Tetragonal Pb2AlBiO6 from first principles

This crystal was modelled from Sr2AlBiO6 (I4/m) by replacing Sr by Pb.

The geometry is from HSE06 (VASP, 520 eV cutoff) under symmetry constraints. Single-point runs followed with MS2 (VASP). Values from r2SCAN (VASP) and the machine-learned potential SevenNet-0 follow a separate relaxation.

Computing times, on virtual CPUs of a shared Intel Xeon server
Method | k-points | One run
HSE06 (VASP) | 3×3×3 | 7 min on 8 CPUs
r2SCAN (VASP) | 7×7×7 | 3.7 min on 2 CPUs
MS2 (VASP) | 7×7×7 | 5.5 min on 1 CPU
OFR2 (VASP) | 7×7×7 | 2.8 min on 1 CPU
B3PW91 (VASP) | 3×3×3 | 5.9 min on 6 CPUs
SevenNet-0 | n/a | under 1 s on 1 CPU
One run is the wall time to compute the 10-atom cell from scratch, at fixed geometry with those k-points, plus any analysis of its bands, orbitals and charges, which differs between methods. Semilocal runs correct the energies, forces and stresses of HSE06 (VASP) and B3PW91 (VASP) for a coarse k-mesh, and a single run's time leaves them out.

A machine-learned potential finds that this structure, once disturbed, distorts and gains at least 6 meV per atom. Spin-orbit coupling is left out of the properties listed below, though the crystal holds Bi and Pb. The HSE06 k-mesh is coarse, which can put its gap about 0.05 eV off.

The crystal is tetragonal, I4/m (No. 87), with a = 5.604 Å, c = 8.083 Å. Its sites are O 4e (0, 0, 0.258), 8h (0.224, 0.295, 0); Al 2b (0, 0, 1/2); Pb 4d (0, 1/2, 1/4); Bi 2a (0, 0, 0).

Property | HSE06 | r2SCAN | SevenNet-0 | MS2
Band gap (eV) | 1.59 | 0.83 | n/a | 0.84
Formation energy (eV/atom) | −1.396 | −1.607 | −1.441 | n/a
Volume per atom (Å³) | 12.69 | 12.82 | 13.25 | n/a
Harmonic-mean electron mass (m_e) | n/a | 0.812 | n/a | 0.709
Harmonic-mean hole mass (m_e) | n/a | 0.84 | n/a | 0.80

In HSE06 the gap is indirect; the conduction edge is mainly O p and Bi s. PBEsol in the program VASP disagrees on the harmonic-mean electron mass, giving 1.436 m_e. OFR2 in the program VASP disagrees on the harmonic-mean electron mass, giving 1.369 m_e. RPA@r2SCAN in the program VASP has no result, as it didn't converge within the allowed steps.

At 0 K, SevenNet-0 finds it unstable, with imaginary vibration at the zone centre (down to 81i cm⁻¹).